GaAlNAs (Pmc21)

This crystal was modelled from GaAlNP (Pmc21; itself made from GaN by substitution) by replacing P by As.

Structure relaxed by PBEsol in the program VASP. Relaxed separately: the machine-learned potential MACE-MPA-0.

Computing times, on virtual CPUs of a shared server
Method | k-points | One run
PBEsol (VASP) | 12×7×7 | 3.9 min on 2 CPUs
MACE-MPA-0 | n/a | under 1 s on 1 CPU
One run is the wall time to compute the 8-atom cell from scratch, at fixed geometry with those k-points, plus any analysis of its bands, orbitals and charges, which differs between methods.

The density of states is a broadened average over interpolated bands, and can be 20% or more from the value at the Fermi level itself.

data_GaAlNAs
_symmetry_space_group_name_H-M 'Pmc21'
_symmetry_Int_Tables_number 26
_cell_length_a 3.582
_cell_length_b 6.175
_cell_length_c 5.792
_cell_angle_alpha 90
_cell_angle_beta 90
_cell_angle_gamma 90
loop_
_atom_site_label
_atom_site_fract_x
_atom_site_fract_y
_atom_site_fract_z
N1 0.5 0.1393 0.871
Al1 0.5 0.1223 0.5437
As1 0 0.3293 0.3757
Ga1 0 0.7149 0.4595

Property | PBEsol | MACE-MPA-0
Formation energy (eV/atom) | −0.504 | −0.504
Volume per atom (Å³) | 16.01 | 16.43
Bulk modulus (GPa) | n/a | 88
Density of states at E_F (states/eV per atom) | 0.07 | n/a

It has no band gap in PBEsol.

At 0 K, MACE-MPA-0 finds no imaginary vibration in a supercell of 16 atoms.